Relaxed structures: Mn2As

A uniaxial stress strained Mn2As along [110]. Positive strain is tensile. The atoms and the rest of the lattice relaxed, so that the only stress is the imposed one.

Mn2As (P4/nmm), spin-polarized, relaxed in PBEsol (VASP):
{"group": "P4/nmm", "origin": 2, "cell": {"a": 3.547, "c": 6.246}, "sites": [["As", "2c", 0.25, 0.25, 0.2628], ["Mn", "2a", 0.25, 0.75, 0], ["Mn", "2c", 0.25, 0.25, 0.6469]]}

Mn2As (P4/nmm), -2.4% uniaxial strain along [110], spin-polarized, relaxed in PBEsol (VASP):
{"group": "Cmme", "cell": {"a": 4.895, "b": 5.019, "c": 6.301}, "sites": [["As", "4g", 0, 0.25, 0.2634], ["Mn", "4a", 0.25, 0, 0], ["Mn", "4g", 0, 0.25, 0.6436]]}

Mn2As (P4/nmm), -1.2% uniaxial strain along [110], spin-polarized, relaxed in PBEsol (VASP):
{"group": "Cmme", "cell": {"a": 4.956, "b": 5.019, "c": 6.273}, "sites": [["As", "4g", 0, 0.25, 0.2631], ["Mn", "4a", 0.25, 0, 0], ["Mn", "4g", 0, 0.25, 0.6453]]}

Mn2As (P4/nmm), +1.2% uniaxial strain along [110], spin-polarized, relaxed in PBEsol (VASP):
{"group": "Cmme", "cell": {"a": 5.011, "b": 5.076, "c": 6.221}, "sites": [["As", "4g", 0, 0.25, 0.7374], ["Mn", "4a", 0.25, 0, 0], ["Mn", "4g", 0, 0.25, 0.3516]]}

Mn2As (P4/nmm), +2.4% uniaxial strain along [110], spin-polarized, relaxed in PBEsol (VASP):
{"group": "Cmme", "cell": {"a": 5.005, "b": 5.136, "c": 6.198}, "sites": [["As", "4g", 0, 0.25, 0.7379], ["Mn", "4a", 0.25, 0, 0], ["Mn", "4g", 0, 0.25, 0.3504]]}

Mn2As (P4/nmm), +2.4% uniaxial strain along [110], other dimensions held, spin-polarized, relaxed in PBEsol (VASP):
{"group": "Cmme", "cell": {"a": 5.016, "b": 5.136, "c": 6.246}, "sites": [["As", "4g", 0, 0.25, 0.7384], ["Mn", "4a", 0.25, 0, 0], ["Mn", "4g", 0, 0.25, 0.3514]]}
